Computed properties of ZnGeSe2 (R3m)

The starting structure is a calculated one from the Alexandria database (agm002032394).

r2SCAN+rVV10: meta-GGA DFT (VASP), gave the structure
HSE06: hybrid DFT (VASP), at the r2SCAN+rVV10 geometry
rev-vdW-DF2: plane-wave DFT (Quantum ESPRESSO), relaxed for itself

Computing times, on virtual CPUs of a shared Intel Xeon server
Method | k-points | One run
r2SCAN+rVV10 (VASP) | 8×8×8 | not given
rev-vdW-DF2 (Quantum ESPRESSO) | 8×8×8 | 3.7 min on 2 CPUs
PBEsol0 (VASP) | 4×4×4 | not given
HSE06 (VASP) | 4×4×4 | not given
One run is the wall time to compute the 4-atom cell from scratch, at fixed geometry with those k-points, plus any analysis of its bands, orbitals and charges, which differs between methods.

The crystal is trigonal (R3m). Its primitive cell in JSON:
{"lattice_angstrom": [[1.9629, 3.3998, 0.0], [-1.9629, 3.3998, 0.0], [0.0, -2.2665, 7.0947]], "species": ["Zn", "Ge", "Se", "Se"], "fractional": [[0.0002, 0.0002, 0.0005], [0.8469, 0.8469, 0.5407], [0.6254, 0.6254, 0.8762], [0.1174, 0.1174, 0.3522]]}

Zn has 4 Se at 2.43 to 2.50 Å; Ge has 3 Se at 2.63 Å.

At 0 K, r2SCAN+rVV10 finds no imaginary vibration at the zone centre.

Property | r2SCAN+rVV10 | HSE06 | rev-vdW-DF2
Band gap (eV) | 1.27 | 1.62 | 0.96
Formation energy (eV/atom) | −0.432 | n/a | −0.397
Volume per atom (Å³) | 23.67 | n/a | 23.94
Bulk modulus (GPa) | n/a | n/a | 46
Harmonic-mean electron mass (m_e) | n/a | n/a | 0.179
Harmonic-mean hole mass (m_e) | 0.63 | n/a | 0.67

In r2SCAN+rVV10 the gap is indirect; the valence edge is mainly Se p and Ge s; the conduction edge is mainly Ge p, Zn s and Se s. The hybrid PBEsol0 in the program VASP disagrees on the band gap, giving 2.16 eV.